Relaxed structures: Zn7Se5Te2

In Zn7Se5Te2, every Zn atom was replaced by Mg, Cd or Hg. Each began in the structure of Zn7Se5Te2, and the atoms and the lattice relaxed within its symmetry.

Zn7Se5Te2 (R3m), relaxed in PBEsol (VASP):
{"group": "R3m", "cell": {"a": 4.077, "c": 69.859}, "sites": [["Se", "3a", 0, 0, 0.0358], ["Se", "3a", 0, 0, 0.1795], ["Se", "3a", 0, 0, 0.3232], ["Se", "3a", 0, 0, 0.7484], ["Se", "3a", 0, 0, 0.8921], ["Te", "3a", 0, 0, 0.4635], ["Te", "3a", 0, 0, 0.6073], ["Zn", "3a", 0, 0, 0.0008], ["Zn", "3a", 0, 0, 0.1447], ["Zn", "3a", 0, 0, 0.2884], ["Zn", "3a", 0, 0, 0.426], ["Zn", "3a", 0, 0, 0.5698], ["Zn", "3a", 0, 0, 0.7134], ["Zn", "3a", 0, 0, 0.8571]]}
